Relaxed structures: Ga2Al2GeO8

One point defect at a time was put into Ga2Al2GeO8: O vacancy (next to 1 Ga and 2 Ge); Ga-on-Al antisite. The perfect cell has 26 atoms. Its lattice was held, and the atoms relaxed.

A neutral O vacancy (next to 1 Ga and 2 Ge) in Ga2Al2GeO8 (C2/m), 26-atom cell, relaxed in PBEsol (VASP):
25
Lattice="0 -5.9092 0 5.9643 -1.4773 -0.0185 0.6633 1.4773 7.618" pbc="T T T"
Ge 5.826 -7.212 0.034
O 4.789 -5.807 0.519
O 4.879 -2.885 0.453
O 0.769 -2.92 1.656
O 0.753 0.002 1.664
Ga 4.017 -2.946 2.108
Ga 3.981 -5.884 2.185
O 2.954 -4.402 2.339
O 2.96 -1.473 2.298
Al 1.146 -4.425 2.777
Al 1.147 -1.473 2.79
O 5.291 -5.917 3.519
O 5.261 -2.984 3.506
O 1.345 -2.968 4.068
O 1.341 -0.026 4.089
Al 5.467 -4.467 4.833
Al 5.477 -1.505 4.816
O 3.656 -1.506 5.23
O 3.635 -4.568 5.306
Ga 2.668 -3.031 5.412
Ga 2.493 -0.111 5.708
O 5.95 -5.942 5.91
O 5.844 -2.984 5.893
O 1.825 -2.997 7.08
Ge 0.865 -1.345 7.496

A neutral Ga-on-Al antisite in Ga2Al2GeO8 (C2/m), 26-atom cell, relaxed in PBEsol (VASP):
26
Lattice="0 -5.9092 0 5.9643 -1.4773 -0.0185 0.6633 1.4773 7.618" pbc="T T T"
Ge 0.004 -5.903 0.017
Ge 0.013 -2.96 0.013
O 4.814 -5.906 0.504
O 4.809 -2.958 0.478
O 0.738 -2.95 1.694
O 0.71 -0.005 1.711
Ga 3.979 -5.905 2.146
Ga 3.988 -2.96 2.131
O 2.938 -4.429 2.322
O 2.956 -1.481 2.344
Al 1.13 -4.429 2.763
Al 1.137 -1.48 2.769
O 5.275 -5.866 3.498
O 5.278 -2.998 3.494
O 1.392 0.005 4.047
O 1.356 -2.959 4.066
Al 5.49 -4.431 4.806
Ga 5.488 -1.478 4.861
O 3.675 -4.426 5.252
O 3.626 -1.483 5.293
Ga 2.603 -2.969 5.46
Ga 2.626 0.015 5.455
O 5.924 -5.856 5.916
O 5.938 -3.008 5.912
O 1.836 -2.964 7.136
O 1.807 0.009 7.105
